TaRuCoGa (P-42m)

TaRuCoGa was modelled from TaRuCoZn (F-43m) by replacing Zn by Ga, then rearranging the Co and Ru atoms into a pattern of space group P-42m.

Method
PBEsol: plane-wave DFT (our DFT code), gave the structure
HSE06: hybrid DFT (our DFT code), at the PBEsol geometry
MACE-MPA-0: machine-learned potential, relaxed for itself

Computing times, on virtual CPUs of a shared AMD EPYC server
Method | k-points | One run
PBEsol (our DFT code) | 5×5×5 | 1.9 min on 1 CPU
r2SCAN (VASP) | 5×5×5 | not given
HSE06 (our DFT code) | 5×5×5 | 98 s on 16 CPUs
HSE03 (our DFT code) | 5×5×5 | 84 s on 16 CPUs
MACE-MPA-0 | n/a | under 1 s on 1 CPU
PBEsol+DMFT (w2dynamics) | 6×6×6 | not given
One run is the wall time to compute the 16-atom cell from scratch, at fixed geometry with those k-points, plus any analysis of its bands, orbitals and charges, which differs between methods. DMFT's k-points and times are for primitive cells, which can have fewer atoms, and one run covers its bands and all the iterations of its loop.

HSE06 tends to make a metal's bands too wide and its moments too large, so a GGA is often nearer to measurement. Bulk TaRuCoGa (P-42m order) was computed with parallel spins. At its relaxed geometry under PBEsol, the lower of two antiparallel starts ends within 15 meV per magnetic atom, so the true order is left open.

Structure
The crystal is tetragonal (P-42m). Its primitive cell in extended XYZ format, in Å:
16
Lattice="0 4.9272 -3.484 -4.2671 -2.4636 -3.484 -4.2329 2.4438 3.4561" pbc="T T T"
Co -6.375 1.217 -0.892
Co -2.125 1.227 -0.878
Co -4.259 2.459 -4.362
Co -2.125 3.69 -2.62
Ru -4.241 4.912 -0.892
Ru -6.375 3.681 -2.634
Ru -4.241 2.449 0.85
Ru -4.259 -0.005 -2.62
Ga -4.212 2.444 -1.783
Ga -0.038 2.485 -1.724
Ga -2.161 3.711 -5.191
Ga -2.089 6.121 -1.783
Ta -0.025 4.936 -3.465
Ta -4.224 4.903 -3.512
Ta -2.096 3.674 -0.037
Ta -2.154 1.25 -3.465

Properties
Formation energy (eV/atom): PBEsol gives −0.412, MACE-MPA-0 gives −0.410
Spin moment per atom (μB): PBEsol gives 0.20, HSE06 gives 0.26
Volume per atom (Å³): PBEsol gives 13.62, MACE-MPA-0 gives 14.03
Bulk modulus (GPa): MACE-MPA-0 gives 253

It has no band gap in PBEsol. It has none in HSE06 or HSE03 either. Dynamical mean-field theory (PBEsol+DMFT in w2dynamics; U = 7.3 eV and J = 0.88 eV on Co d; U = 4.7 eV and J = 0.62 eV on Ru d) describes the paramagnet at 600 K. Such results depend on U and J. The paramagnet is a metal whose quasiparticles are damped, so its mass enhancement is rough. It has a mass enhancement of 1.7 and no large unscreened d moment.

Stability
At 0 K, MACE-MPA-0 finds no imaginary vibration at the zone centre. In PBEsol another ordering, of space group P4/nmm, lies 39 meV/atom lower.